Relaxed structures: Y3Pd2In3

One point defect at a time was put into Y3Pd2In3: Y vacancy; Y-on-In antisite. The perfect cell has 24 atoms. Its lattice was held, and the atoms relaxed.

Y3Pd2In3 (P31m), relaxed in r2SCAN:
{"group": "P31m", "cell": {"a": 7.64, "c": 3.699}, "sites": [["In", "3c", 0, 0.7661, 0.5002], ["Pd", "2b", "1/3", "2/3", 0.4997], ["Y", "3c", 0, 0.417, 0]]}

Y3Pd2In3 (P31m), relaxed in PBEsol:
{"group": "P31m", "cell": {"a": 7.561, "c": 3.659}, "sites": [["In", "3c", 0, 0.7658, 0.4998], ["Pd", "2b", "1/3", "2/3", 0.5003], ["Y", "3c", 0, 0.4166, 0]]}

Y3Pd2In3 (P31m), relaxed in r2SCAN+rVV10+SOC:
{"group": "P31m", "cell": {"a": 7.605, "c": 3.679}, "sites": [["In", "3c", 0, 0.7663, 0.4998], ["Pd", "2b", "1/3", "2/3", 0.5003], ["Y", "3c", 0, 0.4168, 0]]}

A neutral Y vacancy in Y3Pd2In3 (P31m), 24-atom cell, relaxed in r2SCAN:
23
Lattice="3.8201 -6.6165 3.6994 3.8201 6.6165 3.6994 -7.6401 0 3.6994" pbc="T T T"
In -0.889 1.54 1.745
Y 1.568 -2.715 3.62
Y -3.103 0.061 3.714
Y 1.498 2.717 3.714
In -5.845 -0.067 5.386
In 2.98 5.028 5.386
Pd 0.055 -4.385 5.55
Pd -3.801 -2.213 5.474
Pd 3.77 -2.24 5.55
Pd 3.817 2.185 5.474
In -0.88 -1.516 5.568
In 1.753 0.005 5.568
Pd -3.834 2.19 5.614
Pd 0.02 4.415 5.614
In -0.99 1.715 5.864
Y -2.197 -3.847 7.389
Y -3.235 -0.084 7.389
Y 4.43 -0.021 7.389
Y 1.69 2.759 7.389
Y 1.583 -2.741 7.469
In -0.937 1.623 9.104
In -0.83 -1.582 9.378
In 1.786 -0.072 9.378

A neutral Y vacancy in Y3Pd2In3 (P31m), 24-atom cell, relaxed in PBEsol:
23
Lattice="3.7806 -6.5483 3.6594 3.7806 6.5483 3.6594 -7.5613 0 3.6594" pbc="T T T"
In -0.88 1.523 1.71
Y 1.554 -2.691 3.579
Y -3.054 0.066 3.674
Y 1.469 2.678 3.674
In -5.777 -0.066 5.318
In 2.946 4.97 5.318
Pd -3.768 -2.191 5.385
Pd 3.782 2.168 5.385
Pd 0.054 -4.338 5.498
Pd 3.73 -2.215 5.498
In -0.869 -1.5 5.514
In 1.733 0.003 5.514
Pd -3.802 2.168 5.57
Pd 0.023 4.377 5.57
In -0.987 1.71 5.822
Y -2.182 -3.799 7.306
Y -3.203 -0.093 7.309
Y 4.381 -0.01 7.306
Y 1.682 2.727 7.309
Y 1.571 -2.72 7.394
In -0.925 1.602 9.013
In -0.828 -1.571 9.279
In 1.775 -0.068 9.279

A neutral Y-on-In antisite in Y3Pd2In3 (P31m), 24-atom cell, relaxed in r2SCAN:
24
Lattice="3.8201 -6.6165 3.6994 3.8201 6.6165 3.6994 -7.6401 0 3.6994" pbc="T T T"
Y 1.499 -2.596 3.679
Y -3.036 0.033 3.709
Y 1.489 2.646 3.709
In 2.904 -5.03 5.3
In -5.86 0.046 5.418
In 2.89 5.098 5.418
Pd 0.069 -4.395 5.514
Pd -3.824 -2.284 5.52
Pd 3.772 -2.258 5.514
Pd 3.889 2.17 5.52
Pd -3.829 2.189 5.615
Pd 0.019 4.411 5.615
In -0.885 -1.469 5.673
In 1.715 0.032 5.673
In -0.932 1.614 5.775
Y -2.102 -3.842 7.395
Y 1.612 -2.792 7.424
Y -3.356 -0.081 7.379
Y 4.378 -0.101 7.395
Y 1.748 2.867 7.379
Y -2.29 3.966 7.387
Y -0.825 1.429 9.236
In -0.942 -1.648 9.289
In 1.898 -0.008 9.289

A neutral Y-on-In antisite in Y3Pd2In3 (P31m), 24-atom cell, relaxed in PBEsol:
24
Lattice="3.7806 -6.5483 3.6594 3.7806 6.5483 3.6594 -7.5613 0 3.6594" pbc="T T T"
In -0.917 -1.505 1.713
In 1.762 0.042 1.713
Y 1.489 -2.58 3.646
Y -3.017 0.031 3.671
Y 1.481 2.629 3.671
In 2.875 -4.979 5.273
Pd 0.062 -4.351 5.459
Pd -3.787 -2.253 5.456
Pd 3.737 -2.229 5.459
Pd 3.844 2.154 5.456
In -0.882 -1.466 5.604
In 1.71 0.031 5.604
Pd -3.789 2.166 5.556
Pd 0.019 4.365 5.556
In -0.92 1.594 5.679
Y -2.095 -3.808 7.317
Y 1.593 -2.758 7.345
Y -3.311 -0.08 7.3
Y 4.346 -0.09 7.317
Y 1.725 2.828 7.3
Y -2.268 3.929 7.301
Y -0.821 1.421 9.126
In -0.929 -1.629 9.18
In 1.875 -0.01 9.18

A neutral Y-on-In antisite in Y3Pd2In3 (P31m), 24-atom cell, relaxed in r2SCAN+rVV10+SOC:
24
Lattice="3.8024 -6.5859 3.679 3.8024 6.5859 3.679 -7.6047 0 3.679" pbc="T T T"
Y 1.489 -2.58 3.659
Y -3.017 0.034 3.689
Y 1.479 2.63 3.689
In 2.891 -5.008 5.272
In -5.834 0.046 5.386
In 2.877 5.076 5.386
Pd 0.069 -4.376 5.482
Pd -3.806 -2.269 5.488
Pd 3.755 -2.248 5.482
Pd 3.868 2.162 5.488
In -0.881 -1.462 5.645
In 1.707 0.032 5.645
Pd -3.811 2.178 5.586
Pd 0.02 4.39 5.586
In -0.926 1.605 5.74
Y -3.34 -0.08 7.339
Y 1.739 2.852 7.339
Y -2.28 3.949 7.345
Y -2.095 -3.826 7.354
Y 1.604 -2.778 7.383
Y 4.361 -0.098 7.354
In -0.936 -1.641 9.237
In 1.889 -0.01 9.237
Y -0.821 1.422 9.186
